Relaxed structures: VSnTe4

In VSnTe4, every V atom was replaced by Ti or Nb. Each began in the structure of VSnTe4, and the atoms and the lattice relaxed within its symmetry.

NbSnTe4 (P-3m1), relaxed in PBE+D3(BJ) (VASP):
{"group": "P-3m1", "cell": {"a": 3.819, "c": 26.172}, "sites": [["Nb", "2c", 0, 0, 0.1219], ["Sn", "2c", 0, 0, 0.3733], ["Te", "2d", "1/3", "2/3", 0.1894], ["Te", "2d", "1/3", "2/3", 0.4491], ["Te", "2d", "1/3", "2/3", 0.7007], ["Te", "2d", "1/3", "2/3", 0.9454]]}

NbSnTe4 (P-3m1), held on the lattice of VSnTe4, relaxed in PBE+D3(BJ) (VASP):
{"group": "P-3m1", "cell": {"a": 3.88, "c": 25.073}, "sites": [["Nb", "2c", 0, 0, 0.1224], ["Sn", "2c", 0, 0, 0.3724], ["Te", "2d", "1/3", "2/3", 0.191], ["Te", "2d", "1/3", "2/3", 0.4498], ["Te", "2d", "1/3", "2/3", 0.7021], ["Te", "2d", "1/3", "2/3", 0.9463]]}
